Relaxed structures: SrCaCu4O6

In SrCaCu4O6, every Sr atom was replaced by Cd, Ba or Pb. Each began in the structure of SrCaCu4O6, and the atoms and the lattice relaxed within its symmetry.

SrCaCu4O6 (Pmm2), relaxed in r2SCAN (VASP):
{"group": "Pmm2", "cell": {"a": 3.968, "b": 11.085, "c": 3.476}, "sites": [["Ca", "1a", 0, 0, 0.0603], ["Cu", "2g", 0, 0.3288, 0.4314], ["Cu", "2h", 0.5, 0.1594, 0.5601], ["O", "1b", 0, 0.5, 0.3922], ["O", "1c", 0.5, 0, 0.7325], ["O", "2g", 0, 0.1594, 0.5277], ["O", "2h", 0.5, 0.3238, 0.4288], ["Sr", "1d", 0.5, 0.5, 0.9191]]}

SrCaCu4O6 (Pmm2), relaxed in PBEsol (Quantum ESPRESSO):
{"group": "Pmm2", "cell": {"a": 3.964, "b": 10.939, "c": 3.469}, "sites": [["Ca", "1a", 0, 0, 0.0654], ["Cu", "2g", 0, 0.3286, 0.4251], ["Cu", "2h", 0.5, 0.1587, 0.5677], ["O", "1b", 0, 0.5, 0.3695], ["O", "1c", 0.5, 0, 0.7559], ["O", "2g", 0, 0.1584, 0.5314], ["O", "2h", 0.5, 0.3236, 0.4247], ["Sr", "1d", 0.5, 0.5, 0.9111]]}

CaCdCu4O6 (Pmm2), relaxed in r2SCAN (VASP):
{"group": "Pmm2", "cell": {"a": 4.032, "b": 10.11, "c": 3.539}, "sites": [["Ca", "1a", 0, 0, 0.1418], ["Cd", "1d", 0.5, 0.5, 0.8518], ["Cu", "2g", 0, 0.3371, 0.3652], ["Cu", "2h", 0.5, 0.1673, 0.6411], ["O", "1b", 0, 0.5, 0.1081], ["O", "1c", 0.5, 0, 0.8645], ["O", "2g", 0, 0.1702, 0.6113], ["O", "2h", 0.5, 0.3343, 0.3993]]}

CaCdCu4O6 (Pmm2), relaxed in PBEsol (Quantum ESPRESSO):
{"group": "Pmm2", "cell": {"a": 4.024, "b": 9.923, "c": 3.566}, "sites": [["Ca", "1a", 0, 0, 0.1448], ["Cd", "1d", 0.5, 0.5, 0.8448], ["Cu", "2g", 0, 0.3374, 0.3614], ["Cu", "2h", 0.5, 0.1661, 0.6459], ["O", "1b", 0, 0.5, 0.0964], ["O", "1c", 0.5, 0, 0.8847], ["O", "2g", 0, 0.1698, 0.6119], ["O", "2h", 0.5, 0.3333, 0.3955]]}

BaCaCu4O6 (Pmm2), relaxed in PBEsol (Quantum ESPRESSO):
{"group": "Pmm2", "cell": {"a": 4.014, "b": 10.667, "c": 3.769}, "sites": [["Ba", "1d", 0.5, 0.5, 0.8907], ["Ca", "1a", 0, 0, 0.0737], ["Cu", "2g", 0, 0.3231, 0.4068], ["Cu", "2h", 0.5, 0.1505, 0.5841], ["O", "1b", 0, 0.5, 0.3605], ["O", "1c", 0.5, 0, 0.8249], ["O", "2g", 0, 0.1513, 0.5374], ["O", "2h", 0.5, 0.3109, 0.3968]]}

CaPbCu4O6 (Pmm2), relaxed in r2SCAN (VASP):
{"group": "Pmm2", "cell": {"a": 4.016, "b": 10.635, "c": 3.693}, "sites": [["Ca", "1a", 0, 0, 0.0889], ["Cu", "2g", 0, 0.3278, 0.4044], ["Cu", "2h", 0.5, 0.1553, 0.5927], ["O", "1b", 0, 0.5, 0.2719], ["O", "1c", 0.5, 0, 0.8237], ["O", "2g", 0, 0.1571, 0.5571], ["O", "2h", 0.5, 0.3178, 0.3969], ["Pb", "1d", 0.5, 0.5, 0.9132]]}

CaPbCu4O6 (Pmm2), relaxed in PBEsol (Quantum ESPRESSO):
{"group": "Pmm2", "cell": {"a": 4.014, "b": 10.428, "c": 3.699}, "sites": [["Ca", "1a", 0, 0, 0.1018], ["Cu", "2g", 0, 0.3285, 0.3958], ["Cu", "2h", 0.5, 0.1545, 0.6057], ["O", "1b", 0, 0.5, 0.2381], ["O", "1c", 0.5, 0, 0.8508], ["O", "2g", 0, 0.1576, 0.5659], ["O", "2h", 0.5, 0.3168, 0.3957], ["Pb", "1d", 0.5, 0.5, 0.8831]]}

CaCdCu4O6 (Pmm2), held on the lattice of SrCaCu4O6, relaxed in r2SCAN (VASP):
{"group": "Pmm2", "cell": {"a": 3.968, "b": 11.086, "c": 3.476}, "sites": [["Ca", "1a", 0, 0, 0.0908], ["Cd", "1d", 0.5, 0.5, 0.9075], ["Cu", "2g", 0, 0.3387, 0.4182], ["Cu", "2h", 0.5, 0.1676, 0.5893], ["O", "1b", 0, 0.5, 0.2179], ["O", "1c", 0.5, 0, 0.7222], ["O", "2g", 0, 0.1699, 0.5586], ["O", "2h", 0.5, 0.337, 0.4646]]}

CaCdCu4O6 (Pmm2), held on the lattice of SrCaCu4O6, relaxed in PBEsol (Quantum ESPRESSO):
{"group": "Pmm2", "cell": {"a": 3.965, "b": 10.93, "c": 3.471}, "sites": [["Ca", "1a", 0, 0, 0.0955], ["Cd", "1d", 0.5, 0.5, 0.8986], ["Cu", "2g", 0, 0.3386, 0.4116], ["Cu", "2h", 0.5, 0.1666, 0.5963], ["O", "1b", 0, 0.5, 0.2039], ["O", "1c", 0.5, 0, 0.7505], ["O", "2g", 0, 0.1692, 0.5604], ["O", "2h", 0.5, 0.3363, 0.4575]]}
